Crystal record: CoNi3Sn8 (P4/mmm)

CoNi3Sn8 was built from CoNi3Si8 (P4/mmm; itself made from NiSi2 by substitution) by replacing Si by Sn.

How was it computed?
We optimised the atoms and lattice with plane-wave LDA in VASP, keeping the symmetry. We then ran r2SCAN (VASP) on the result. For comparison we relaxed it with the machine-learned potential SevenNet-l3i5.

Computing times, on virtual CPUs of a shared server
Method | k-points | One run
LDA (VASP) | 8×8×3 | 2.3 min on 4 CPUs
r2SCAN (VASP) | 8×8×3 | 3.4 min on 8 CPUs
SevenNet-l3i5 | n/a | under 1 s on 1 CPU
One run is the wall time to compute the 12-atom cell from scratch, at fixed geometry with those k-points, plus any analysis of its bands, orbitals and charges, which differs between methods.

The density of states is a broadened average over interpolated bands, and can be 20% or more from the value at the Fermi level itself. The properties listed below are for a state with no moment on Co or Ni.

Where are the atoms?
Tetragonal, P4/mmm (No. 123), with a = 4.316 Å, c = 12.275 Å
Sn 4i (0, 1/2, 0.1259), 4i (0, 1/2, 0.3771)
Co 1b (0, 0, 1/2)
Ni 1a (0, 0, 0), 2h (1/2, 1/2, 0.2500)

What does the calculation predict?
Formation energy (eV/atom): LDA gives −0.229, SevenNet-l3i5 gives −0.164
Volume per atom (Å³): LDA gives 19.05, SevenNet-l3i5 gives 20.80
Bulk modulus (GPa): SevenNet-l3i5 gives 79
Density of states within 0.4 eV of E_F (states/eV per atom): LDA gives 0.41, r2SCAN gives 0.35

It has no band gap in LDA.

What is known of its stability?
At 0 K, SevenNet-l3i5 finds no imaginary vibration in a supercell of 48 atoms.